Magnetic moments of LaMnTeO6 (Cc)

The starting structure is that of LaCrTeO6 (P-31c), with Cr replaced by Mn.

VASP relaxed the atoms and the lattice in PBE+U, with PBE PAW potentials (O, Mn_pv, Te, La), a 520 eV cutoff, Gaussian smearing of 0.05 eV, U = 3.9 eV on Mn d and 5×5×2 k-points along the computed cell's own vectors. r2SCAN was run once at that geometry, with no U, from the same starting spins. The spins are collinear and spin–orbit coupling is left out, so no moment has an orbital part. An atom's moment is the part within a sphere round it, so the atoms' moments needn't add up to the cell's. In a test, such moments on V to Ni lay typically 0.2 to 0.4 μB from measured ordered moments. In a test, a search of spin orders like the one below ended with antiparallel spins for three in four known antiferromagnets, and with parallel ones for seven in eight ferromagnets.

Computing times, on virtual CPUs of a shared server
Method | k-points | Work | Runs | Total CPU time
PBE+U (VASP) | 5×5×2 | 1 cell of 18 atoms, relaxed | 18 | 5.5 h
r2SCAN (VASP) | 5×5×2 | 1 cell of 18 atoms, fixed geometry | 1 | 86 min
A total includes any relaxation, mostly from another method's geometry, and further runs for band edges, spin states, other properties or references, whose cells and meshes can differ.

The PBE+U formation energy is against the pure elements, each relaxed by the same method but with no U on Mn. It includes the fitted corrections of Wang et al. (2021) that the Materials Project uses: −0.687 eV for each O and −1.668 eV for each Mn. In a test on known compounds, such values lay typically 0.05 eV per atom from measured enthalpies, and over 0.18 in one case of ten. It doesn't show whether the crystal is stable against other compounds.

The crystal is monoclinic, Cc (No. 9), with a = 5.200 Å, b = 9.258 Å, c = 10.433 Å, β = 90.8°. These and the sites are of the conventional cell, and the computed one has 18 atoms.

Element | Site | Position | Spin moment in PBE+U (μB) | Spin moment in r2SCAN (μB)
O | 4a | 0.3712, 0.0202, 0.3637 | 0.04 | 0.06
O | 4a | 0.3217, 0.3174, 0.3484 | −0.02 | 0.00
O | 4a | 0.3141, 0.6893, 0.3533 | −0.03 | −0.01
O | 4a | 0.1346, 0.5031, 0.1501 | −0.01 | 0.00
O | 4a | 0.1821, 0.1888, 0.6446 | −0.03 | −0.01
O | 4a | 0.2045, 0.1754, 0.1357 | 0.04 | 0.06
Mn | 4a | 0.4964, 0.1656, 0.7489 | 3.86 | 3.74
Te | 4a | 0.4982, 0.1661, 0.2492 | 0.02 | 0.02
La | 4a | 0.4988, 0.5007, 0.4986 | 0.01 | 0.02

Net spin moment of the 18-atom cell: PBE+U gives 8.00 μB, r2SCAN gives 8.00 μB
Formation energy: PBE+U gives −2.430 eV/atom
Volume: PBE+U gives 13.95 Å³ per atom

In PBE+U the state given has parallel spins, and a gap at the computed k-points. Its spins started with sizes of 5 μB on Mn. The crystal was first relaxed from a start with parallel spins, and one other pattern of signs was then tried at that geometry. The first state was taken further. The other had antiparallel spins that cancel, and lay 17 meV per atom of Mn above it. An order that wasn't tried may lie lower. While the symmetry was kept, the lowest of these states had partly filled d levels and no gap. So it was relaxed again with no symmetry, which lets the d orbitals fill otherwise. That lowered it by 32 meV per atom, and gave the structure and values here. The orders weren't compared again. Any distortions of under 0.02 Å were then averaged out. The crystal started in the space group P-31c and ended in Cc. That change may belong to this one state at 0 K, and need not be seen in a sample.